Relaxed structures: Cs6Cl5Br

One point defect at a time was put into Cs6Cl5Br: Cl vacancy (site 1 of 3); Cl vacancy (site 2 of 3). The perfect cell has 24 atoms. Its lattice was held, and the atoms relaxed.

A neutral Cl vacancy (site 1 of 3) in Cs6Cl5Br (Cmmm), 24-atom cell, spin-polarized, relaxed in PBEsol (GPAW):
{"group": "Cmmm", "cell": {"a": 8.192, "b": 24.578, "c": 8.189}, "sites": [["Br", "2a", 0, 0, 0], ["Br", "2d", 0, 0, 0.5], ["Cl", "2b", 0, 0.5, 0], ["Cl", "4i", 0, 0.1683, 0], ["Cl", "4i", 0, 0.332, 0], ["Cl", "4j", 0, 0.1673, 0.5], ["Cl", "4j", 0, 0.3322, 0.5], ["Cs", "8m", 0.25, 0.25, 0.2504], ["Cs", "16r", 0.2466, 0.4139, 0.2482]]}

A neutral Cl vacancy (site 2 of 3) in Cs6Cl5Br (Cmmm), 24-atom cell, spin-polarized, relaxed in PBEsol (GPAW):
23
Lattice="0 0 -8.1892 -8.1924 0 0 4.0962 12.2889 0" pbc="T T T"
Cs -6.103 2.097 -8.185
Cs -2.09 2.097 -8.185
Cl -4.096 0.001 -6.142
Cl -4.096 4.141 -6.142
Cl 0 4.109 -6.142
Cl 0 8.16 -6.142
Br -4.096 12.273 -6.142
Cs -6.103 2.097 -4.098
Cs -2.09 2.097 -4.098
Cs -2.035 6.13 -4.081
Cs 2.035 6.13 -4.081
Cs -1.99 10.207 -4.08
Cs 1.99 10.207 -4.08
Cl -4.096 0.031 -2.047
Br 0 0.001 -2.047
Cl -4.096 4.129 -2.047
Cl 0 4.082 -2.047
Cl -4.096 8.179 -2.047
Cl 0 8.158 -2.047
Cs -2.035 6.13 -0.014
Cs 2.035 6.13 -0.014
Cs -1.99 10.207 -0.015
Cs 1.99 10.207 -0.015
